Relaxed structures from a DFT study of B on Ga's site in GaP (F-43m)

They can include metastable forms and reference structures, such as a clean host or a free molecule. Learned potentials proposed many of the starting structures, and made any amorphous part.

A periodic cell (BGa26P27), relaxed in r2SCAN:
54
Lattice="-8.178 0 8.178 0 8.178 8.178 -8.178 8.178 0" pbc="T T T"
Ga -2.682 2.687 0.008
Ga -5.49 5.493 0.006
Ga -2.687 0.013 2.685
Ga -5.45 2.73 2.729
Ga -0.009 2.688 2.683
Ga -8.172 5.493 2.688
Ga -2.727 5.454 2.728
Ga -5.492 8.176 2.686
P -4.087 4.089 4.089
P -6.815 6.816 4.094
P -9.54 9.542 4.091
Ga -5.45 5.453 5.45
Ga -5.492 0.014 5.492
Ga -8.169 2.687 5.495
Ga -2.728 2.73 5.45
Ga -10.904 5.455 5.452
Ga -0.006 5.493 5.49
Ga -8.178 8.182 5.453
Ga -2.685 8.176 5.494
P -6.815 4.093 6.816
P -9.538 6.818 6.817
P -4.092 6.816 6.815
P -12.264 9.542 6.817
P -6.816 9.54 6.818
P -9.541 12.264 6.816
Ga -5.495 2.688 8.168
Ga -8.178 5.456 8.179
Ga -2.688 5.495 8.171
Ga -10.902 8.181 8.179
Ga -5.452 8.181 8.177
Ga -8.178 10.906 8.178
B -8.174 16.335 8.181
P -15.156 9.383 9.376
P -9.39 15.15 9.39
P -9.54 4.092 9.541
P -12.263 6.815 9.542
P -6.815 6.818 9.539
P -9.538 9.541 9.54
P -4.09 9.543 9.54
P -12.265 12.267 9.537
P -6.814 12.263 9.542
Ga -5.451 5.455 10.903
Ga -8.179 8.18 10.903
Ga -10.905 10.908 10.905
P -9.54 6.816 12.266
P -12.266 9.536 12.268
P -6.816 9.541 12.266
P -14.995 12.268 12.268
P -9.536 12.267 12.268
P -12.266 14.996 12.268
Ga -13.629 10.908 13.63
P -12.267 12.268 14.998
P -15.143 15.15 15.144
P -9.373 9.379 15.162

A periodic cell (BGa26P27, charge +2), relaxed in r2SCAN:
54
Lattice="-8.178 0 8.178 0 8.178 8.178 -8.178 8.178 0" pbc="T T T"
Ga -5.436 5.477 0.1
Ga -5.461 2.745 2.74
Ga -5.459 8.075 2.695
Ga -2.692 5.438 2.752
Ga -0.216 2.939 2.926
P -4.067 4.087 4.087
P -6.839 6.786 4.074
P -9.522 9.486 4.079
Ga -0.198 5.325 5.308
Ga -2.681 2.761 5.427
Ga -5.47 5.432 5.428
Ga -5.444 0.108 5.465
Ga -8.147 8.153 5.469
Ga -2.761 8.166 5.485
Ga -5.444 10.872 5.492
P -6.847 4.077 6.782
P -9.533 6.806 6.806
P -4.141 6.799 6.798
P -6.822 9.532 6.824
P -12.163 9.559 6.794
P -9.522 12.272 6.874
Ga -5.463 2.702 8.058
Ga -8.152 5.47 8.154
Ga -2.769 5.487 8.166
B -0.274 8.147 8.187
Ga -10.843 8.179 8.184
Ga -5.464 8.174 8.177
Ga -8.14 10.893 8.207
Ga -2.745 10.851 8.187
P -14.947 8.941 8.94
P -9.512 15.114 9.409
P -9.534 4.084 9.489
P -6.823 6.817 9.536
P -4.134 9.549 9.548
P -12.308 12.234 9.526
P -12.166 6.797 9.563
P -9.529 9.558 9.553
P -6.826 12.284 9.567
Ga -5.443 5.484 10.873
Ga -8.149 8.205 10.885
Ga -2.759 8.19 10.856
Ga -10.926 10.903 10.896
Ga -8.23 13.662 10.868
P -12.307 9.53 12.236
P -9.535 6.872 12.262
P -6.831 9.565 12.273
P -14.941 12.288 12.299
P -9.584 12.26 12.267
P -12.291 15.002 12.283
Ga -10.919 13.638 13.631
Ga -8.221 10.857 13.663
P -12.288 12.287 15.004
P -9.48 9.381 15.132
P -14.909 15.528 15.532

A periodic cell (BGa26P27, charge -2), relaxed in r2SCAN:
54
Lattice="-8.178 0 8.178 0 8.178 8.178 -8.178 8.178 0" pbc="T T T"
Ga -5.434 2.703 2.747
Ga -0.012 2.67 2.681
P -4.086 4.104 4.09
P -6.823 6.824 4.095
P -9.563 9.542 4.063
Ga -2.735 2.715 5.44
Ga -8.197 8.2 5.436
Ga -5.447 5.458 5.454
P -6.814 4.097 6.818
P -9.55 6.82 6.804
P -4.09 6.825 6.826
P -12.283 9.547 6.788
P -6.818 9.545 6.816
P -9.546 12.274 6.806
Ga -8.181 5.46 8.175
Ga -10.917 8.202 8.157
Ga -5.44 8.201 8.195
Ga -13.665 10.846 8.169
Ga -2.694 10.844 8.19
Ga -8.175 10.924 8.18
Ga -10.856 13.697 8.202
B -8.168 16.27 8.191
P -15.173 9.373 9.365
P -9.347 15.171 9.353
P -9.542 4.098 9.537
P -12.262 6.829 9.528
P -6.811 6.821 9.547
P -9.537 9.546 9.54
P -12.263 12.275 9.53
P -4.072 9.542 9.567
P -6.8 12.264 9.56
Ga -10.85 16.245 10.839
Ga -10.908 5.46 10.901
Ga -13.677 8.183 10.855
Ga -8.162 8.2 10.919
Ga -10.906 10.919 10.905
Ga -13.604 13.644 10.925
Ga -8.191 13.684 10.859
P -9.534 6.824 12.264
P -12.266 9.539 12.268
P -6.793 9.536 12.294
P -15.004 12.274 12.266
P -9.53 12.272 12.267
P -12.269 15.039 12.262
Ga -13.63 10.919 13.627
Ga -10.936 13.641 13.601
Ga -8.16 5.515 13.675
Ga -10.855 8.183 13.682
Ga -8.163 10.844 13.672
Ga -13.68 16.245 13.696
P -12.272 12.277 15.004
P -9.356 9.371 15.175
P -15.186 15.174 15.183
Ga -13.68 13.691 16.339

A periodic cell (BGa26P27, charge -2, atomic moments summing to 0.8 μB), relaxed in r2SCAN:
54
Lattice="-8.178 0 8.178 0 8.178 8.178 -8.178 8.178 0" pbc="T T T"
Ga -2.679 2.675 0.008
Ga -5.446 2.72 2.731
P -4.086 4.095 4.092
P -6.817 6.812 4.087
P -9.55 9.546 4.071
Ga -8.187 8.191 5.438
Ga -8.17 2.684 5.499
Ga -5.446 5.459 5.462
Ga -2.679 8.171 5.505
Ga -10.902 10.902 5.453
P -6.81 4.095 6.818
P -9.548 6.823 6.806
P -4.074 6.801 6.834
P -6.811 9.543 6.813
P -12.287 9.556 6.809
P -9.541 12.283 6.816
Ga -8.179 5.46 8.173
Ga -10.915 8.198 8.164
Ga -5.441 8.18 8.181
Ga -13.684 10.861 8.211
Ga -8.182 10.911 8.173
Ga -10.825 13.675 8.23
B -8.173 16.281 8.184
P -15.184 9.368 9.347
P -9.35 15.182 9.344
P -9.536 4.093 9.541
P -12.266 6.819 9.536
P -6.812 6.821 9.545
P -9.544 9.551 9.543
P -12.284 12.274 9.532
P -6.81 12.268 9.541
P -4.076 9.531 9.558
Ga -13.69 8.19 10.845
Ga -8.2 13.685 10.84
Ga -10.836 16.279 10.844
Ga -10.899 5.459 10.905
Ga -8.173 8.19 10.913
Ga -16.34 10.854 10.852
Ga -10.917 10.924 10.903
Ga -13.616 13.63 10.916
P -9.532 6.815 12.273
P -12.271 9.532 12.265
P -6.795 9.537 12.282
P -15.001 12.274 12.256
P -9.535 12.277 12.268
P -12.276 15.034 12.261
Ga -13.631 10.916 13.62
Ga -10.927 13.644 13.604
Ga -16.334 13.684 13.696
Ga -13.681 16.287 13.698
P -12.264 12.272 14.999
P -9.364 9.369 15.168
P -15.18 15.177 15.179
Ga -13.686 13.685 16.34

A periodic cell (BGa26P27, charge -4), relaxed in r2SCAN:
54
Lattice="-8.178 0 8.178 0 8.178 8.178 -8.178 8.178 0" pbc="T T T"
Ga -5.424 2.698 2.753
P -9.537 9.565 4.047
P -4.077 4.107 4.101
P -6.818 6.808 4.086
Ga -8.184 8.208 5.421
Ga -10.896 10.891 5.448
Ga -8.194 2.709 5.511
Ga -5.431 5.47 5.479
Ga -2.65 8.164 5.538
P -6.806 4.117 6.826
P -9.552 6.854 6.803
P -12.301 9.586 6.819
P -6.798 9.554 6.81
P -9.533 12.28 6.821
P -4.056 6.798 6.866
Ga -10.847 2.69 8.164
Ga -8.181 5.482 8.172
Ga -10.928 8.219 8.168
Ga -5.422 8.195 8.193
Ga -8.173 10.908 8.181
B -8.148 16.267 8.199
Ga -13.692 10.878 8.252
Ga -10.789 13.662 8.277
P -15.189 9.356 9.341
P -9.277 15.181 9.301
P -9.532 4.113 9.541
P -12.267 6.818 9.531
P -6.808 6.844 9.555
P -9.547 9.57 9.557
P -4.05 9.551 9.559
P -12.295 12.29 9.552
P -6.793 12.258 9.557
Ga -13.691 8.188 10.843
Ga -16.303 10.871 10.839
Ga -8.211 13.674 10.823
Ga -10.795 16.218 10.807
Ga -10.888 5.469 10.915
Ga -8.167 8.211 10.935
Ga -10.922 10.934 10.92
Ga -13.6 13.655 10.94
P -9.51 6.817 12.289
P -12.262 9.525 12.28
P -6.798 9.56 12.311
P -14.988 12.289 12.254
P -9.544 12.307 12.275
P -12.273 15.096 12.266
Ga -13.619 10.924 13.617
Ga -10.941 13.671 13.596
Ga -16.303 13.679 13.726
Ga -13.703 16.242 13.74
P -12.258 12.295 14.996
P -9.334 9.373 15.191
P -15.215 15.178 15.234
Ga -13.701 13.678 16.33

A periodic cell (BGa26P27, charge -4, atomic moments summing to 0.8 μB), relaxed in r2SCAN:
54
Lattice="-8.178 0 8.178 0 8.178 8.178 -8.178 8.178 0" pbc="T T T"
Ga -5.438 2.706 2.742
P -4.086 4.094 4.092
P -6.818 6.826 4.089
P -9.564 9.548 4.058
Ga -8.196 8.203 5.43
Ga -8.17 2.675 5.495
Ga -5.439 5.462 5.466
Ga -2.659 8.179 5.52
Ga -10.908 10.895 5.45
P -6.808 4.103 6.818
P -9.556 6.821 6.801
P -4.069 6.815 6.846
P -12.304 9.549 6.79
P -6.813 9.554 6.814
P -9.549 12.272 6.811
Ga -8.184 5.46 8.174
Ga -10.932 8.199 8.156
Ga -5.432 8.197 8.193
Ga -13.684 10.84 8.21
Ga -8.181 10.921 8.178
Ga -2.682 10.851 8.177
B -8.157 16.305 8.197
Ga -10.816 13.677 8.254
P -15.184 9.354 9.34
P -9.314 15.207 9.316
P -9.54 4.101 9.546
P -12.273 6.812 9.52
P -6.812 6.819 9.545
P -9.55 9.548 9.543
P -12.291 12.28 9.519
P -4.062 9.544 9.567
P -6.805 12.26 9.554
Ga -13.688 8.193 10.837
Ga -16.333 10.836 10.848
Ga -8.203 13.695 10.831
Ga -10.825 16.221 10.828
Ga -10.899 5.457 10.907
Ga -8.171 8.191 10.923
Ga -10.924 10.929 10.898
Ga -13.606 13.635 10.927
P -15.008 12.277 12.247
P -9.519 6.808 12.284
P -12.262 9.525 12.263
P -6.793 9.536 12.29
P -9.533 12.291 12.256
P -12.281 15.055 12.258
Ga -13.628 10.924 13.615
Ga -10.944 13.648 13.591
Ga -16.295 13.668 13.718
Ga -13.708 16.22 13.714
P -12.264 12.283 14.999
P -9.352 9.373 15.183
P -15.218 15.199 15.219
Ga -13.711 13.675 16.302

A periodic cell (BGa26P27, charge -3, atomic moments summing to 0.4 μB), relaxed in r2SCAN:
54
Lattice="-8.178 0 8.178 0 8.178 8.178 -8.178 8.178 0" pbc="T T T"
Ga -5.426 2.696 2.746
P -9.554 9.541 4.049
P -4.08 4.101 4.091
P -6.816 6.813 4.086
Ga -8.193 8.195 5.423
Ga -10.902 10.885 5.436
Ga -8.166 2.676 5.491
Ga -5.44 5.458 5.463
Ga -2.662 8.172 5.513
P -6.807 4.095 6.818
P -9.552 6.825 6.795
P -4.068 6.805 6.837
P -6.81 9.54 6.808
P -12.291 9.556 6.79
P -9.537 12.272 6.805
Ga -8.178 5.463 8.167
Ga -10.92 8.206 8.15
Ga -5.432 8.185 8.185
Ga -13.674 10.847 8.206
Ga -2.686 10.844 8.181
Ga -8.173 10.913 8.174
Ga -10.817 13.673 8.233
B -8.158 16.259 8.193
P -15.185 9.357 9.34
P -9.313 15.172 9.321
P -9.533 4.096 9.532
P -12.262 6.822 9.524
P -6.807 6.821 9.545
P -9.536 9.548 9.537
P -12.28 12.276 9.528
P -4.068 9.536 9.559
P -6.794 12.256 9.554
Ga -13.683 8.188 10.841
Ga -16.338 10.843 10.843
Ga -8.196 13.678 10.838
Ga -10.827 16.223 10.816
Ga -10.898 5.457 10.899
Ga -8.163 8.195 10.919
Ga -10.914 10.92 10.897
Ga -13.601 13.633 10.924
P -15.001 12.272 12.249
P -9.523 6.814 12.268
P -12.263 9.532 12.267
P -6.788 9.536 12.291
P -9.533 12.28 12.258
P -12.273 15.055 12.254
Ga -13.629 10.916 13.616
Ga -10.94 13.644 13.587
Ga -16.322 13.679 13.693
Ga -13.689 16.229 13.709
P -12.267 12.277 14.994
P -9.342 9.37 15.178
P -15.201 15.169 15.2
Ga -13.685 13.682 16.331

A periodic cell (BGa26P27, charge -3, atomic moments summing to 1.2 μB), relaxed in r2SCAN:
54
Lattice="-8.178 0 8.178 0 8.178 8.178 -8.178 8.178 0" pbc="T T T"
Ga -5.45 2.725 2.729
P -4.086 4.088 4.09
P -6.815 6.82 4.088
P -9.547 9.546 4.073
Ga -8.183 8.192 5.444
Ga -8.171 2.682 5.504
Ga -5.441 5.46 5.465
Ga -2.671 8.172 5.511
Ga -10.902 10.904 5.456
P -6.805 4.097 6.819
P -9.548 6.815 6.809
P -4.071 6.808 6.84
P -12.29 9.548 6.802
P -6.81 9.555 6.815
P -9.546 12.275 6.814
Ga -10.852 2.679 8.173
Ga -8.18 5.455 8.178
Ga -10.922 8.19 8.166
Ga -5.438 8.188 8.185
Ga -13.685 10.847 8.214
Ga -8.184 10.916 8.175
Ga -10.818 13.673 8.244
B -8.172 16.321 8.188
P -15.188 9.356 9.344
P -9.346 15.207 9.339
P -9.542 4.096 9.548
P -12.277 6.807 9.523
P -6.813 6.815 9.543
P -9.548 9.546 9.545
P -12.288 12.275 9.521
P -6.816 12.265 9.543
P -4.07 9.541 9.56
Ga -13.691 8.191 10.836
Ga -16.331 10.846 10.847
Ga -8.2 13.692 10.833
Ga -10.831 16.285 10.848
Ga -10.902 5.458 10.905
Ga -8.177 8.181 10.915
Ga -10.923 10.925 10.9
Ga -13.615 13.627 10.917
P -15.003 12.272 12.248
P -9.523 6.802 12.283
P -12.265 9.522 12.258
P -6.801 9.534 12.28
P -9.533 12.281 12.264
P -12.278 15.033 12.258
Ga -13.622 10.923 13.616
Ga -10.929 13.646 13.604
Ga -16.302 13.665 13.717
Ga -13.695 16.279 13.702
P -12.254 12.278 14.999
P -9.365 9.365 15.171
P -15.197 15.199 15.195
Ga -13.712 13.672 16.305

A periodic cell (BGa26P27, charge -1, atomic moments summing to 0.4 μB), relaxed in r2SCAN:
54
Lattice="-8.178 0 8.178 0 8.178 8.178 -8.178 8.178 0" pbc="T T T"
Ga -2.685 2.677 0.021
Ga -5.443 2.722 2.735
Ga -0.012 2.68 2.687
Ga -8.185 5.511 2.679
P -4.084 4.096 4.094
P -6.815 6.823 4.094
P -9.553 9.535 4.079
Ga -8.183 8.194 5.449
Ga -10.903 10.901 5.45
Ga -8.157 2.677 5.494
Ga -5.447 5.461 5.454
P -6.812 4.1 6.818
P -9.539 6.823 6.816
P -4.086 6.822 6.825
P -12.272 9.539 6.803
P -6.812 9.546 6.821
P -9.54 12.275 6.815
Ga -5.489 2.681 8.164
Ga -13.676 5.511 8.17
Ga -8.175 5.465 8.181
Ga -10.904 8.194 8.173
Ga -5.441 8.196 8.193
Ga -8.174 10.918 8.181
Ga -10.85 13.692 8.194
B -8.167 16.317 8.186
P -15.155 9.386 9.376
P -9.367 15.182 9.373
P -9.537 4.099 9.543
P -12.259 6.822 9.539
P -6.807 6.822 9.549
P -9.533 9.546 9.545
P -12.264 12.275 9.536
P -6.806 12.271 9.55
P -4.072 9.537 9.567
Ga -10.901 5.46 10.909
Ga -13.668 8.183 10.863
Ga -8.162 8.196 10.916
Ga -10.9 10.92 10.907
Ga -13.61 13.644 10.923
Ga -10.853 16.283 10.86
P -9.531 6.823 12.269
P -12.259 9.541 12.274
P -6.787 9.535 12.286
P -14.997 12.275 12.269
P -9.528 12.274 12.272
P -12.262 15.019 12.271
Ga -13.626 10.919 13.633
Ga -10.914 13.643 13.619
Ga -10.851 8.183 13.684
Ga -16.341 13.692 13.683
Ga -13.667 16.285 13.686
P -12.261 12.275 15.004
P -9.359 9.383 15.176
P -15.159 15.183 15.167

A periodic cell (BGa63P64), relaxed in r2SCAN:
128
Lattice="-10.904 0 10.904 0 10.904 10.904 -10.904 10.904 0" pbc="T T T"
Ga -2.671 2.671 0.003
Ga -8.231 8.232 0.002
Ga -2.673 0.007 2.672
Ga -5.451 2.725 2.724
Ga -0.004 2.672 2.671
Ga -2.725 5.45 2.725
Ga -10.902 8.231 2.673
Ga -5.453 8.179 2.725
Ga -8.232 10.904 2.671
P -4.089 4.088 4.089
P -6.816 6.815 4.088
P -9.541 9.542 4.085
P -12.264 12.266 4.086
Ga -10.903 10.903 5.45
Ga -8.179 2.725 5.453
Ga -2.725 2.725 5.45
Ga -5.453 5.452 5.452
Ga -8.179 8.179 5.451
Ga -2.725 8.179 5.453
P -6.816 4.088 6.815
P -9.543 6.812 6.813
P -4.088 6.815 6.816
P -12.269 9.538 6.811
P -6.812 9.542 6.813
P -14.995 12.265 6.813
P -9.538 12.268 6.812
P -12.265 14.995 6.813
Ga -8.232 0.006 8.232
Ga -10.902 2.671 8.233
Ga -5.454 2.725 8.179
Ga -8.179 5.45 8.179
Ga -2.725 5.453 8.179
Ga -10.905 8.176 8.177
Ga -5.451 8.179 8.179
Ga -0.003 8.231 8.231
Ga -13.632 10.902 8.176
Ga -8.177 10.905 8.177
Ga -2.672 10.905 8.233
Ga -10.903 13.631 8.176
P -9.543 4.085 9.542
P -12.27 6.81 9.538
P -6.813 6.812 9.543
P -14.997 9.538 9.539
P -9.54 9.539 9.54
P -4.085 9.542 9.541
P -17.722 12.265 9.543
P -12.268 12.267 9.54
P -6.812 12.268 9.538
P -14.995 14.995 9.543
P -9.539 14.996 9.539
P -12.266 17.722 9.542
Ga -8.233 2.672 10.9
Ga -10.904 5.45 10.903
Ga -13.632 8.176 10.902
Ga -8.177 8.176 10.905
Ga -2.673 8.232 10.901
Ga -16.359 10.904 10.905
Ga -10.904 10.904 10.904
Ga -5.45 10.904 10.903
Ga -13.632 13.631 10.905
Ga -8.177 13.631 10.903
Ga -16.357 16.356 10.909
Ga -10.904 16.358 10.904
B -10.903 21.797 10.905
P -20.61 12.105 12.101
P -12.109 20.607 12.108
P -12.266 4.085 12.265
P -14.995 6.812 12.265
P -9.539 6.81 12.269
P -17.723 9.542 12.267
P -12.268 9.539 12.268
P -6.811 9.538 12.269
P -14.996 12.268 12.27
P -9.54 12.267 12.268
P -4.086 12.266 12.264
P -17.746 14.965 12.258
P -12.269 14.995 12.269
P -6.812 14.994 12.265
P -14.966 17.745 12.26
P -9.542 17.722 12.266
Ga -10.903 8.176 13.631
Ga -13.632 10.905 13.631
Ga -8.177 10.902 13.631
Ga -16.365 13.632 13.63
Ga -10.905 13.631 13.631
Ga -19.081 16.346 13.631
Ga -13.632 16.365 13.631
Ga -8.179 16.357 13.628
Ga -16.347 19.081 13.632
P -12.266 6.812 14.995
P -14.995 9.542 14.995
P -9.539 9.538 14.997
P -17.746 12.26 14.966
P -12.269 12.268 14.996
P -6.813 12.265 14.995
P -20.453 14.965 14.966
P -14.993 14.992 14.993
P -9.543 14.995 14.995
P -17.719 17.718 14.993
P -12.26 17.745 14.966
P -14.966 20.453 14.966
Ga -19.081 13.632 16.347
Ga -13.632 19.081 16.347
Ga -16.356 10.91 16.356
Ga -10.905 10.904 16.358
Ga -13.631 13.632 16.364
Ga -21.803 16.356 16.354
Ga -16.356 16.356 16.356
Ga -10.91 16.356 16.357
Ga -19.08 19.081 16.365
Ga -16.356 21.803 16.356
P -12.267 9.543 17.724
P -14.966 12.26 17.746
P -9.544 12.266 17.722
P -17.719 14.992 17.719
P -12.259 14.965 17.746
P -20.452 17.745 17.745
P -14.993 17.718 17.719
P -17.745 20.453 17.745
Ga -16.347 13.632 19.081
Ga -13.632 16.346 19.08
Ga -19.081 16.365 19.08
Ga -16.365 19.081 19.08
P -14.966 14.965 20.453
P -17.745 17.745 20.452
P -12.101 12.103 20.612
P -20.604 20.606 20.603
Ga -16.355 16.356 21.802

A periodic cell (BGa63P64, charge -1, atomic moments summing to 0.3 μB), relaxed in r2SCAN:
128
Lattice="-10.904 0 10.904 0 10.904 10.904 -10.904 10.904 0" pbc="T T T"
Ga -2.668 2.657 0.011
Ga -2.725 5.443 2.726
Ga -5.453 8.173 2.723
Ga -8.229 10.897 2.674
Ga -10.91 13.563 2.668
P -4.088 4.084 4.091
P -6.816 6.81 4.088
P -9.542 9.537 4.085
P -12.271 12.256 4.078
Ga -10.906 10.902 5.447
Ga -13.629 13.617 5.447
Ga -5.451 5.448 5.453
Ga -8.18 8.173 5.451
Ga -2.722 8.173 5.455
Ga -5.45 10.9 5.454
Ga -10.897 16.348 5.455
P -6.814 4.084 6.815
P -9.542 6.807 6.814
P -4.086 6.811 6.817
P -12.267 9.537 6.813
P -6.813 9.535 6.815
P -14.995 12.261 6.811
P -9.539 12.263 6.815
P -12.268 14.988 6.813
Ga -10.893 2.657 8.236
Ga -8.178 5.443 8.178
Ga -10.904 8.172 8.176
Ga -5.449 8.172 8.182
Ga -13.633 10.899 8.175
Ga -8.177 10.898 8.178
Ga -2.67 10.898 8.235
Ga -16.361 13.617 8.178
Ga -10.904 13.627 8.177
Ga -13.626 16.351 8.181
P -9.543 4.083 9.544
P -12.269 6.809 9.539
P -6.812 6.806 9.544
P -14.995 9.536 9.541
P -9.541 9.534 9.543
P -4.084 9.538 9.545
P -17.729 12.257 9.537
P -12.268 12.263 9.54
P -6.813 12.263 9.541
P -14.995 14.988 9.539
P -9.537 14.99 9.539
P -12.265 17.722 9.544
Ga -8.236 2.66 10.897
Ga -10.903 5.448 10.905
Ga -13.632 8.172 10.903
Ga -8.175 8.171 10.906
Ga -16.36 10.902 10.902
Ga -10.903 10.902 10.905
Ga -5.447 10.902 10.908
Ga -13.631 13.627 10.904
Ga -8.176 13.628 10.906
Ga -16.353 16.348 10.911
Ga -5.452 16.348 10.899
Ga -10.903 16.352 10.904
Ga -13.575 19.134 10.911
Ga -8.233 19.133 10.899
B -10.897 21.771 10.909
P -20.608 12.095 12.102
P -12.1 20.614 12.1
P -12.264 4.082 12.265
P -14.993 6.806 12.266
P -9.538 6.809 12.27
P -17.722 9.537 12.265
P -12.265 9.534 12.267
P -6.812 9.536 12.269
P -14.993 12.263 12.269
P -9.538 12.263 12.269
P -4.079 12.258 12.273
P -17.747 14.96 12.257
P -12.269 14.99 12.271
P -6.81 14.987 12.271
P -14.964 17.741 12.262
P -9.542 17.721 12.266
Ga -10.902 8.171 13.634
Ga -13.629 10.898 13.631
Ga -8.173 10.901 13.635
Ga -16.365 13.626 13.628
Ga -10.902 13.627 13.632
Ga -5.444 13.615 13.633
Ga -19.081 16.338 13.631
Ga -13.631 16.359 13.632
Ga -8.181 16.35 13.627
Ga -16.344 19.079 13.633
Ga -10.909 19.133 13.574
Ga -13.578 21.771 13.574
P -12.264 6.806 14.995
P -14.993 9.535 14.995
P -9.539 9.536 14.996
P -17.742 12.255 14.97
P -12.267 12.263 14.994
P -6.807 12.259 15.001
P -20.455 14.96 14.965
P -14.993 14.986 14.995
P -9.537 14.987 14.997
P -17.719 17.714 14.993
P -12.261 17.742 14.966
P -14.97 20.449 14.972
Ga -19.084 13.626 16.347
Ga -13.633 19.078 16.347
Ga -10.899 10.902 16.361
Ga -13.627 13.626 16.367
Ga -8.176 13.615 16.363
Ga -10.908 16.348 16.356
Ga -16.355 16.353 16.356
Ga -19.079 19.079 16.367
Ga -16.351 21.775 16.36
P -12.263 9.538 17.724
P -14.966 12.254 17.746
P -9.535 12.258 17.729
P -17.717 14.986 17.719
P -12.255 14.959 17.748
P -20.449 17.742 17.748
P -14.991 17.714 17.72
P -17.74 20.449 17.742
Ga -16.345 13.626 19.084
Ga -13.63 16.339 19.081
Ga -19.08 16.359 19.081
Ga -21.801 19.134 19.137
Ga -16.364 19.078 19.079
Ga -19.137 21.771 19.135
P -14.963 14.959 20.457
P -17.746 17.742 20.451
P -12.095 12.093 20.617
P -20.61 20.614 20.613

A periodic cell (BGa26P27), relaxed in HSE06:
54
Lattice="-8.178 0 8.178 0 8.178 8.178 -8.178 8.178 0" pbc="T T T"
Ga -2.677 2.68 0.01
Ga -2.681 0.014 2.682
Ga -5.452 2.733 2.725
Ga -0.008 2.682 2.678
Ga -8.18 5.494 2.689
P -4.09 4.093 4.09
P -6.813 6.818 4.085
P -9.536 9.541 4.095
Ga -5.496 0.013 5.496
Ga -8.17 2.68 5.501
Ga -2.725 2.732 5.452
Ga -5.452 5.458 5.452
Ga -8.174 8.176 5.457
P -6.814 4.092 6.816
P -9.549 6.808 6.808
P -4.086 6.819 6.814
P -12.26 9.54 6.818
P -6.806 9.55 6.807
P -9.536 12.268 6.818
Ga -5.499 2.68 8.169
Ga -13.667 5.494 8.178
Ga -8.177 5.459 8.177
Ga -2.687 5.495 8.175
Ga -10.899 8.177 8.182
Ga -5.458 8.177 8.175
Ga -8.177 10.901 8.179
B -8.175 16.332 8.181
P -15.158 9.381 9.374
P -9.391 15.149 9.389
P -9.539 4.094 9.541
P -12.269 6.818 9.544
P -4.094 9.54 9.539
P -12.27 12.265 9.527
P -6.817 12.271 9.54
P -6.807 6.808 9.55
P -9.549 9.549 9.55
Ga -10.905 5.457 10.905
Ga -13.672 8.186 10.861
Ga -8.18 8.179 10.9
Ga -10.914 10.918 10.913
Ga -13.619 13.623 10.916
P -9.541 6.817 12.268
P -12.265 9.53 12.269
P -6.815 9.542 12.263
P -15.008 12.264 12.265
P -9.527 12.263 12.272
P -12.266 15.014 12.267
Ga -13.62 10.918 13.62
Ga -10.915 13.624 13.619
Ga -8.178 5.496 13.669
Ga -10.858 8.183 13.674
P -12.261 12.263 15.008
P -15.143 15.149 15.146
P -9.373 9.379 15.164

A periodic cell (BGa26P27, charge -1, net moment 1 μB), relaxed in HSE06:
54
Lattice="-8.178 0 8.178 0 8.178 8.178 -8.178 8.178 0" pbc="T T T"
Ga -2.678 2.67 0.018
Ga -5.443 2.72 2.737
Ga -8.184 10.851 2.686
P -4.083 4.101 4.092
P -6.812 6.823 4.088
P -9.553 9.537 4.08
Ga -8.181 8.193 5.448
Ga -8.161 2.671 5.501
Ga -2.725 2.724 5.45
Ga -5.448 5.464 5.457
P -6.81 4.094 6.821
P -9.547 6.815 6.807
P -4.079 6.826 6.822
P -12.271 9.538 6.802
P -6.807 9.553 6.815
P -9.539 12.278 6.816
Ga -8.174 5.466 8.181
Ga -10.905 8.193 8.174
Ga -5.442 8.194 8.19
Ga -13.666 10.852 8.17
Ga -8.171 10.922 8.184
Ga -10.85 13.692 8.199
B -8.168 16.316 8.185
P -15.158 9.385 9.372
P -9.366 15.18 9.371
P -9.534 4.095 9.544
P -12.267 6.824 9.542
P -9.538 9.553 9.549
P -12.264 12.273 9.531
P -6.801 6.816 9.555
P -4.074 9.537 9.563
P -6.801 12.279 9.553
Ga -10.898 5.465 10.906
Ga -13.672 8.195 10.86
Ga -8.165 8.193 10.915
Ga -10.904 10.926 10.914
Ga -13.603 13.635 10.93
Ga -8.193 13.688 10.857
Ga -10.849 16.286 10.854
P -9.533 6.824 12.277
P -12.261 9.539 12.272
P -6.793 9.536 12.285
P -15.003 12.272 12.269
P -9.519 12.271 12.276
P -12.263 15.032 12.269
Ga -13.619 10.926 13.629
Ga -10.924 13.634 13.609
Ga -10.85 8.194 13.684
Ga -16.334 13.69 13.684
Ga -13.674 16.286 13.688
P -12.257 12.27 15.014
P -9.361 9.381 15.174
P -15.161 15.181 15.168
Ga -13.675 13.69 16.339

A periodic cell (BGa26P27, charge +2), relaxed in HSE06:
54
Lattice="-8.178 0 8.178 0 8.178 8.178 -8.178 8.178 0" pbc="T T T"
Ga -5.44 5.478 0.109
Ga -5.461 2.746 2.739
Ga -2.688 5.436 2.748
Ga -5.462 8.071 2.692
Ga -0.224 2.946 2.934
P -4.07 4.094 4.088
P -6.842 6.787 4.072
P -9.527 9.478 4.074
Ga -0.212 5.316 5.297
Ga -2.681 2.76 5.424
Ga -5.472 5.438 5.431
Ga -5.448 0.112 5.47
Ga -8.143 8.154 5.471
Ga -2.763 8.186 5.491
Ga -5.428 10.869 5.495
P -6.846 4.077 6.783
P -9.539 6.798 6.795
P -4.129 6.797 6.795
P -6.814 9.534 6.825
P -12.162 9.561 6.793
P -9.531 12.278 6.88
Ga -5.465 2.697 8.056
Ga -8.153 5.47 8.152
Ga -2.774 5.486 8.184
B -0.265 8.146 8.186
Ga -10.841 8.175 8.181
Ga -5.457 8.168 8.175
Ga -2.746 10.843 8.173
Ga -8.142 10.891 8.206
P -14.936 8.934 8.934
P -9.506 15.114 9.405
P -9.537 4.076 9.478
P -6.822 6.818 9.536
P -4.133 9.551 9.546
P -12.32 12.225 9.527
P -12.167 6.797 9.566
P -9.536 9.561 9.557
P -6.831 12.282 9.568
Ga -2.76 8.178 10.848
Ga -5.437 5.49 10.874
Ga -8.15 8.206 10.887
Ga -10.927 10.911 10.903
Ga -8.23 13.667 10.862
P -12.311 9.527 12.223
P -9.546 6.884 12.268
P -6.833 9.57 12.274
P -14.931 12.287 12.302
P -9.563 12.26 12.265
P -12.295 15.012 12.293
Ga -10.922 13.626 13.622
Ga -8.221 10.855 13.671
P -12.292 12.297 15.015
P -9.47 9.38 15.134
P -14.9 15.527 15.535
